Relaxed structures: BaMn2Bi2

In BaMn2Bi2 at 0.5 GPa, every Ba atom was replaced by Ca or Sr. Each began in the structure of BaMn2Bi2, and the atoms and the lattice relaxed at 0.5 GPa within its symmetry.

BaMn2Bi2 (I4/mmm), at 0.5 GPa, spin-polarized, relaxed in SOGGA (VASP):
{"group": "I4/mmm", "cell": {"a": 4.359, "c": 13.952}, "sites": [["Ba", "2a", 0, 0, 0], ["Bi", "4e", 0, 0, 0.3684], ["Mn", "4d", 0, 0.5, 0.25]]}

BaMn2Bi2 (I4/mmm), at 0.5 GPa, spin-polarized, relaxed in optB86b-vdW (VASP):
{"group": "I4/mmm", "cell": {"a": 4.4, "c": 14.239}, "sites": [["Ba", "2a", 0, 0, 0], ["Bi", "4e", 0, 0, 0.3678], ["Mn", "4d", 0, 0.5, 0.25]]}

CaMn2Bi2 (I4/mmm), at 0.5 GPa, spin-polarized, relaxed in r2SCAN (our DFT code):
{"group": "I4/mmm", "cell": {"a": 4.286, "c": 14.481}, "sites": [["Bi", "4e", 0, 0, 0.3765], ["Ca", "2a", 0, 0, 0], ["Mn", "4d", 0, 0.5, 0.25]]}

CaMn2Bi2 (I4/mmm), at 0.5 GPa, spin-polarized, relaxed in PBEsol (our DFT code):
{"group": "I4/mmm", "cell": {"a": 4.144, "c": 14.089}, "sites": [["Bi", "4e", 0, 0, 0.3767], ["Ca", "2a", 0, 0, 0], ["Mn", "4d", 0, 0.5, 0.25]]}

CaMn2Bi2 (I4/mmm), at 0.5 GPa, spin-polarized, relaxed in SOGGA (VASP):
{"group": "I4/mmm", "cell": {"a": 4.134, "c": 13.998}, "sites": [["Bi", "4e", 0, 0, 0.3772], ["Ca", "2a", 0, 0, 0], ["Mn", "4d", 0, 0.5, 0.25]]}

CaMn2Bi2 (I4/mmm), at 0.5 GPa, spin-polarized, relaxed in optB86b-vdW (VASP):
{"group": "I4/mmm", "cell": {"a": 4.16, "c": 14.273}, "sites": [["Bi", "4e", 0, 0, 0.3772], ["Ca", "2a", 0, 0, 0], ["Mn", "4d", 0, 0.5, 0.25]]}

SrMn2Bi2 (I4/mmm), at 0.5 GPa, spin-polarized, relaxed in r2SCAN (our DFT code):
{"group": "I4/mmm", "cell": {"a": 4.391, "c": 14.544}, "sites": [["Bi", "4e", 0, 0, 0.3722], ["Mn", "4d", 0, 0.5, 0.25], ["Sr", "2a", 0, 0, 0]]}

SrMn2Bi2 (I4/mmm), at 0.5 GPa, spin-polarized, relaxed in PBEsol (our DFT code):
{"group": "I4/mmm", "cell": {"a": 4.267, "c": 14.04}, "sites": [["Bi", "4e", 0, 0, 0.3722], ["Mn", "4d", 0, 0.5, 0.25], ["Sr", "2a", 0, 0, 0]]}

SrMn2Bi2 (I4/mmm), at 0.5 GPa, spin-polarized, relaxed in SOGGA (VASP):
{"group": "I4/mmm", "cell": {"a": 4.258, "c": 13.927}, "sites": [["Bi", "4e", 0, 0, 0.3728], ["Mn", "4d", 0, 0.5, 0.25], ["Sr", "2a", 0, 0, 0]]}

SrMn2Bi2 (I4/mmm), at 0.5 GPa, spin-polarized, relaxed in optB86b-vdW (VASP):
{"group": "I4/mmm", "cell": {"a": 4.291, "c": 14.203}, "sites": [["Bi", "4e", 0, 0, 0.3725], ["Mn", "4d", 0, 0.5, 0.25], ["Sr", "2a", 0, 0, 0]]}
